Crystal record: Si6CSn3Ge2 (C2)

This crystal was modelled from Si6CGe5 (C2; itself made from SiGe by substitution) by replacing 60% of the Ge by Sn in an ordered pattern.

Method
r2SCAN: meta-GGA DFT (our DFT code), gave the structure
PBEsol: plane-wave DFT (our DFT code), relaxed for itself
SevenNet-0: machine-learned potential, relaxed for itself

Computing times, on virtual CPUs of a shared Intel Xeon server
Method | k-points | One run
r2SCAN (our DFT code) | 6×6×4 | 2.3 min on 4 CPUs
r2SCAN (VASP) | 6×6×4 | not given
PBEsol (our DFT code) | 6×6×4 | 3.8 min on 2 CPUs
MGGAC (VASP) | 6×6×4 | not given
rSCAN (VASP) | 6×6×4 | not given
SevenNet-0 | n/a | under 1 s on 1 CPU
One run is the wall time to compute the 12-atom cell from scratch, at fixed geometry with those k-points, plus any analysis of its bands, orbitals and charges, which differs between methods.

The formation energy's elemental references include diamond-cubic C. The density of states is a broadened average over interpolated bands, and can be 20% or more from the value at the Fermi level itself.

Properties
Formation energy (eV/atom): r2SCAN gives 0.262, PBEsol gives 0.240, SevenNet-0 gives 0.224
Volume per atom (Å³): r2SCAN gives 21.65, PBEsol gives 21.45, SevenNet-0 gives 21.71
Bulk modulus (GPa): SevenNet-0 gives 69
Density of states within 0.4 eV of E_F (states/eV per atom): r2SCAN gives 0.06, PBEsol gives 0.12

It has no band gap in r2SCAN. MGGAC in the program VASP disagrees on the band gap, giving 0.35 eV. The tight-binding model GFN1-xTB has no result, as it failed a test of convergence.

Stability
At 0 K, SevenNet-0 finds no imaginary vibration in a supercell of 48 atoms. In r2SCAN it is unstable against its elements.

Structure
The crystal is monoclinic (C2). Its primitive cell in fractional coordinates:
a, b, c = 6.841, 6.841, 7.918 Å; α, β, γ = 107.27°, 107.27°, 47.85°
C 0.581 0.419 0.5
Si 0.6757 0.9821 0.9239
Si 0.0179 0.3243 0.0761
Si 0.3693 0.6284 0.2948
Si 0.6474 0.0788 0.4298
Si 0.9212 0.3526 0.5702
Si 0.3716 0.6307 0.7052
Sn 0.5788 0.4212 0
Sn 0.2509 0.0832 0.3461
Sn 0.9168 0.7491 0.6539
Ge 0.9243 0.7549 0.1873
Ge 0.2451 0.0757 0.8127